Relaxed structures: SnGe3Se2Te2

In SnGe3Se2Te2, every Ge atom was replaced by Zn, Cd or Pb. Each began in the structure of SnGe3Se2Te2, and the atoms and the lattice relaxed within its symmetry.

SnGe3Se2Te2 (R3m), relaxed in rVV10:
{"group": "R3m", "cell": {"a": 4.216, "c": 43.799}, "sites": [["Ge", "3a", 0, 0, 0.2532], ["Ge", "3a", 0, 0, 0.5011], ["Ge", "3a", 0, 0, 0.9958], ["Se", "3a", 0, 0, 0.376], ["Se", "3a", 0, 0, 0.6332], ["Sn", "3a", 0, 0, 0.7438], ["Te", "3a", 0, 0, 0.133], ["Te", "3a", 0, 0, 0.8849]]}

SnZn3Se2Te2 (R3m), unstable to distortion according to a learned potential, relaxed in r2SCAN+rVV10:
{"group": "R3m", "cell": {"a": 4.111, "c": 45.206}, "sites": [["Se", "3a", 0, 0, 0.3555], ["Se", "3a", 0, 0, 0.6144], ["Sn", "3a", 0, 0, 0.7534], ["Te", "3a", 0, 0, 0.1247], ["Te", "3a", 0, 0, 0.8703], ["Zn", "3a", 0, 0, 0.0127], ["Zn", "3a", 0, 0, 0.272], ["Zn", "3a", 0, 0, 0.5179]]}

SnZn3Se2Te2 (R3m), unstable to distortion according to a learned potential, relaxed in rVV10:
{"group": "R3m", "cell": {"a": 4.187, "c": 45.13}, "sites": [["Se", "3a", 0, 0, 0.3843], ["Se", "3a", 0, 0, 0.642], ["Sn", "3a", 0, 0, 0.2478], ["Te", "3a", 0, 0, 0.1296], ["Te", "3a", 0, 0, 0.8759], ["Zn", "3a", 0, 0, 0.4831], ["Zn", "3a", 0, 0, 0.7292], ["Zn", "3a", 0, 0, 0.9871]]}

SnCd3Se2Te2 (R3m), relaxed in r2SCAN+rVV10:
{"group": "R3m", "cell": {"a": 4.197, "c": 40.859}, "sites": [["Cd", "3a", 0, 0, 0.4945], ["Cd", "3a", 0, 0, 0.742], ["Cd", "3a", 0, 0, 0.9994], ["Se", "3a", 0, 0, 0.3706], ["Se", "3a", 0, 0, 0.6282], ["Sn", "3a", 0, 0, 0.2525], ["Te", "3a", 0, 0, 0.1195], ["Te", "3a", 0, 0, 0.8723]]}

SnCd3Se2Te2 (R3m), relaxed in rVV10:
{"group": "R3m", "cell": {"a": 4.279, "c": 41.73}, "sites": [["Cd", "3a", 0, 0, 0.4944], ["Cd", "3a", 0, 0, 0.742], ["Cd", "3a", 0, 0, 0.9995], ["Se", "3a", 0, 0, 0.3706], ["Se", "3a", 0, 0, 0.6283], ["Sn", "3a", 0, 0, 0.2524], ["Te", "3a", 0, 0, 0.1196], ["Te", "3a", 0, 0, 0.8722]]}

SnPb3Se2Te2 (R3m), relaxed in r2SCAN+rVV10:
{"group": "R3m", "cell": {"a": 4.438, "c": 43.444}, "sites": [["Pb", "3a", 0, 0, 0.4985], ["Pb", "3a", 0, 0, 0.742], ["Pb", "3a", 0, 0, 0.9963], ["Se", "3a", 0, 0, 0.3692], ["Se", "3a", 0, 0, 0.623], ["Sn", "3a", 0, 0, 0.2529], ["Te", "3a", 0, 0, 0.1203], ["Te", "3a", 0, 0, 0.8769]]}

SnPb3Se2Te2 (R3m), relaxed in rVV10:
{"group": "R3m", "cell": {"a": 4.515, "c": 44.252}, "sites": [["Pb", "3a", 0, 0, 0.0036], ["Pb", "3a", 0, 0, 0.258], ["Pb", "3a", 0, 0, 0.5017], ["Se", "3a", 0, 0, 0.3767], ["Se", "3a", 0, 0, 0.6306], ["Sn", "3a", 0, 0, 0.7473], ["Te", "3a", 0, 0, 0.1234], ["Te", "3a", 0, 0, 0.8797]]}

SnCd3Se2Te2 (R3m), held on the lattice of SnGe3Se2Te2, relaxed in r2SCAN+rVV10:
{"group": "R3m", "cell": {"a": 4.12, "c": 42.735}, "sites": [["Cd", "3a", 0, 0, 0.0005], ["Cd", "3a", 0, 0, 0.258], ["Cd", "3a", 0, 0, 0.5057], ["Se", "3a", 0, 0, 0.3717], ["Se", "3a", 0, 0, 0.6291], ["Sn", "3a", 0, 0, 0.7478], ["Te", "3a", 0, 0, 0.1277], ["Te", "3a", 0, 0, 0.8804]]}

SnCd3Se2Te2 (R3m), held on the lattice of SnGe3Se2Te2, relaxed in rVV10:
{"group": "R3m", "cell": {"a": 4.216, "c": 43.784}, "sites": [["Cd", "3a", 0, 0, 0.0006], ["Cd", "3a", 0, 0, 0.2582], ["Cd", "3a", 0, 0, 0.5056], ["Se", "3a", 0, 0, 0.3717], ["Se", "3a", 0, 0, 0.6292], ["Sn", "3a", 0, 0, 0.7477], ["Te", "3a", 0, 0, 0.1277], ["Te", "3a", 0, 0, 0.8802]]}
